Relaxed structures: Hf6C5

Films of Hf6C5 with (110) faces were cut to different thicknesses. Each has the bulk's composition, and bare surfaces. The in-plane lattice was held at the bulk's, and all atoms relaxed.

The (110) surface of Hf6C5 (C2/m), 4.7 Å film, relaxed in PBEsol:
11
Lattice="5.6516 0 0 -0.9435 5.5613 0 0 0 16.8763" pbc="T T F"
Hf 3.776 3.337 6.629
C 2.951 1.427 6.936
Hf 1.037 4.944 7.312
C -0.109 2.921 7.717
Hf 4.724 0.832 8.197
C 2.826 4.287 8.438
Hf 1.871 2.181 8.679
C 1.053 0.093 9.16
Hf 4.615 3.63 9.565
C 3.644 1.586 9.94
Hf 1.876 5.237 10.247

The (110) surface of Hf6C5 (C2/m), 9.3 Å film, relaxed in PBEsol:
22
Lattice="5.6516 0 0 -0.9435 5.5613 0 0 0 21.5506" pbc="T T F"
Hf 3.795 3.323 6.635
C 2.937 1.432 6.962
Hf 0.99 4.949 7.406
C -0.065 2.906 7.629
Hf 4.698 0.828 8.145
C 2.817 4.263 8.373
Hf 1.868 2.193 8.718
C 0.968 0.139 9.183
Hf 4.634 3.666 9.612
C 3.775 1.571 10.009
Hf 1.895 5.156 10.392
Hf -0.007 0.871 11.159
C 3.764 4.455 11.542
Hf 2.905 2.36 11.938
C 1.863 0.326 12.368
Hf 0.019 3.833 12.832
C 4.721 1.763 13.178
Hf 2.841 5.198 13.406
C 1.953 3.12 13.922
Hf 0.898 1.077 14.144
C 4.601 4.594 14.588
Hf 3.744 2.704 14.915

The (110) surface of Hf6C5 (C2/m), 14.0 Å film, relaxed in PBEsol:
33
Lattice="5.6516 0 0 -0.9435 5.5613 0 0 0 26.2249" pbc="T T F"
Hf 3.797 3.326 6.636
C 2.936 1.434 6.968
Hf 0.988 4.954 7.407
C -0.068 2.909 7.636
Hf 4.701 0.834 8.148
C 2.816 4.266 8.37
Hf 1.87 2.201 8.727
C 0.97 0.143 9.182
Hf 4.63 3.663 9.613
C 3.771 1.572 10.006
Hf 1.901 5.162 10.397
Hf 0 0.875 11.179
C 3.767 4.453 11.555
Hf 2.908 2.348 11.992
C 1.891 0.309 12.336
Hf -0.004 3.839 12.788
C 4.713 1.739 13.112
Hf 2.834 5.2 13.437
C 1.883 3.169 13.889
Hf 0.866 1.13 14.233
C 4.715 4.586 14.67
Hf 3.774 2.603 15.046
Hf 0.929 3.877 15.828
C 0.003 1.907 16.218
Hf 3.852 5.376 16.612
C 2.804 3.335 17.043
Hf 1.904 1.278 17.498
C 0.015 4.774 17.855
Hf 4.724 2.644 18.076
C 3.843 0.569 18.589
Hf 1.843 4.085 18.818
C 0.838 2.045 19.257
Hf -0.023 0.152 19.589
